Relaxed structures: CdTe

The amount of Cl in strained CdTe was varied, by putting it in place of one Te atom in cells of 32, 16 and 8 atoms. In each cell the atoms and the lattice normal to the strained plane relaxed.

CdTe (R3m), under +1% of biaxial strain in the (111) plane, relaxed in PBEsol (VASP):
{"group": "R3m", "cell": {"a": 4.621, "c": 11.187}, "sites": [["Cd", "3a", 0, 0, 0.0008], ["Te", "3a", 0, 0, 0.7492]]}

CdTe (R3m), under +1% of biaxial strain in the (111) plane, relaxed in PBE (GPAW):
{"group": "R3m", "cell": {"a": 4.621, "c": 11.504}, "sites": [["Cd", "3a", 0, 0, 0.001], ["Te", "3a", 0, 0, 0.249]]}

CdTe (R3m), under +1% of biaxial strain in the (111) plane, relaxed in r2SCAN (GPAW):
{"group": "R3m", "cell": {"a": 4.621, "c": 11.347}, "sites": [["Cd", "3a", 0, 0, 0.0002], ["Te", "3a", 0, 0, 0.2498]]}

CdTe (R3m), under +1% of biaxial strain in the (111) plane, relaxed in LDA (SIESTA):
{"group": "R3m", "cell": {"a": 4.621, "c": 10.96}, "sites": [["Cd", "3a", 0, 0, 0.0022], ["Te", "3a", 0, 0, 0.7478]]}

Cl substituting for Te in CdTe (R3m), under +1% of biaxial strain in the (111) plane, 6.25% Cl, relaxed in PBEsol (VASP):
{"group": "R3m", "cell": {"a": 18.483, "c": 11.175}, "sites": [["Cd", "3a", 0, 0, 0.2531], ["Cd", "9b", 0.0023, 0.5011, 0.2512], ["Cd", "9b", 0.0845, 0.169, 0.9165], ["Cd", "9b", 0.1675, 0.0838, 0.5812], ["Cd", "18c", 0.0819, 0.4149, 0.9192], ["Cl", "3a", 0, 0, 0.9983], ["Te", "9b", 0.0819, 0.1639, 0.6663], ["Te", "9b", 0.1667, 0.3333, 0.3325], ["Te", "9b", 0.1672, 0.0836, 0.3287], ["Te", "18c", 0.0855, 0.4174, 0.6674]]}

Cl substituting for Te in CdTe (R3m), under +1% of biaxial strain in the (111) plane, 6.25% Cl, relaxed in LDA (SIESTA):
{"group": "R3m", "cell": {"a": 18.483, "c": 10.909}, "sites": [["Cd", "3a", 0, 0, 0.2513], ["Cd", "9b", 0.0022, 0.5011, 0.2534], ["Cd", "9b", 0.0827, 0.1654, 0.9205], ["Cd", "9b", 0.1672, 0.0836, 0.5826], ["Cd", "18c", 0.0818, 0.4149, 0.9207], ["Cl", "3a", 0, 0, 0.9964], ["Te", "9b", 0.0819, 0.1639, 0.6653], ["Te", "9b", 0.1668, 0.3336, 0.3306], ["Te", "9b", 0.1674, 0.0837, 0.3264], ["Te", "18c", 0.0855, 0.4177, 0.6652]]}

Cl substituting for Te in CdTe (R3m), under +1% of biaxial strain in the (111) plane, 12.5% Cl, relaxed in PBEsol (VASP):
{"group": "R3m", "cell": {"a": 9.242, "c": 22.322}, "sites": [["Cd", "3a", 0, 0, 0.5006], ["Cd", "3a", 0, 0, 0.9997], ["Cd", "9b", 0.1669, 0.3338, 0.8327], ["Cd", "9b", 0.1673, 0.3346, 0.3326], ["Cl", "3a", 0, 0, 0.6257], ["Te", "3a", 0, 0, 0.1255], ["Te", "9b", 0.0006, 0.5003, 0.6253], ["Te", "9b", 0.1667, 0.3335, 0.4589]]}

Cl substituting for Te in CdTe (R3m), under +1% of biaxial strain in the (111) plane, 12.5% Cl, relaxed in LDA (SIESTA):
{"group": "R3m", "cell": {"a": 9.242, "c": 21.803}, "sites": [["Cd", "3a", 0, 0, 0.4996], ["Cd", "3a", 0, 0, 0.9986], ["Cd", "9b", 0.167, 0.334, 0.8323], ["Cd", "9b", 0.1689, 0.3378, 0.3312], ["Cl", "3a", 0, 0, 0.6259], ["Te", "3a", 0, 0, 0.1263], ["Te", "9b", 0.0003, 0.5002, 0.6266], ["Te", "9b", 0.1669, 0.3339, 0.4598]]}

Cl substituting for Te in CdTe (R3m), under +1% of biaxial strain in the (111) plane, 25% Cl, relaxed in PBEsol (VASP):
{"group": "R3m", "cell": {"a": 9.242, "c": 11.104}, "sites": [["Cd", "3a", 0, 0, 0.0021], ["Cd", "9b", 0.0025, 0.5012, 0.9974], ["Cl", "3a", 0, 0, 0.2522], ["Te", "9b", 0.1669, 0.3339, 0.5845]]}

Cl substituting for Te in CdTe (R3m), under +1% of biaxial strain in the (111) plane, 25% Cl, relaxed in PBE (GPAW):
{"group": "R3m", "cell": {"a": 9.242, "c": 11.561}, "sites": [["Cd", "3a", 0, 0, 0.5018], ["Cd", "9b", 0.0015, 0.5007, 0.5015], ["Cl", "3a", 0, 0, 0.7479], ["Te", "9b", 0.0004, 0.5002, 0.7486]]}

Cl substituting for Te in CdTe (R3m), under +1% of biaxial strain in the (111) plane, 25% Cl, relaxed in LDA (SIESTA):
{"group": "R3m", "cell": {"a": 9.242, "c": 10.815}, "sites": [["Cd", "3a", 0, 0, 0.998], ["Cd", "9b", 0.0065, 0.5032, 0.9958], ["Cl", "3a", 0, 0, 0.252], ["Te", "9b", 0.0008, 0.5004, 0.2542]]}
